PbV2HfO6 (Fm-3m)

This crystal was built from PbTi2SnO6 (Fm-3m; itself made from PbTiO3 by substitution) by replacing Ti by V, then replacing Sn by Hf.

Structure relaxed by PBEsol in the program VASP. Also run on that structure: r2SCAN (VASP). Relaxed separately: the machine-learned potential PET-OMat-S.

Computing times, on virtual CPUs of a shared server
Method | k-points | One run
PBEsol (VASP) | 7×7×7 | 4.2 min on 1 CPU
r2SCAN (VASP) | 7×7×7 | 3.6 min on 2 CPUs
PET-OMat-S | n/a | under 1 s on 1 CPU
One run is the wall time to compute the 10-atom cell from scratch, at fixed geometry with those k-points, plus any analysis of its bands, orbitals and charges, which differs between methods.

A machine-learned potential finds that this structure, once disturbed, distorts and gains at least 517 meV per atom. The density of states is a broadened average over interpolated bands, and can be 20% or more from the value at the Fermi level itself. PBEsol often misses the gap of magnetic compounds like this one. The spins were started parallel, and another order may lie lower.

The crystal is cubic (Fm-3m). Its primitive cell in extended XYZ format, in Å:
10
Lattice="0 3.7848 3.7848 3.7848 0 3.7848 3.7848 3.7848 0" pbc="T T T"
O 1.892 0 1.892
O 1.892 1.892 0
O 0 1.892 1.892
O 1.892 3.785 1.892
O 1.892 1.892 3.785
O 3.785 1.892 1.892
V 1.892 1.892 1.892
V 5.677 5.677 5.677
Hf 3.785 3.785 3.785
Pb 0 0 0

Property | Method and value
Formation energy (eV/atom) | PBEsol gives −1.995
Spin moment per atom (μB) | PBEsol gives 0.02, r2SCAN gives 0.40
Volume per atom (Å³) | PBEsol gives 10.84, PET-OMat-S gives 11.86
Bulk modulus (GPa) | PET-OMat-S gives 172
Density of states at E_F (states/eV per atom) | PBEsol gives 0.57, r2SCAN gives 0.58

It has no band gap in PBEsol, and the states at the Fermi level are mainly V d and Hf d.

At 0 K, PET-OMat-S finds it unstable, with imaginary vibration at the zone centre (down to 370i cm⁻¹).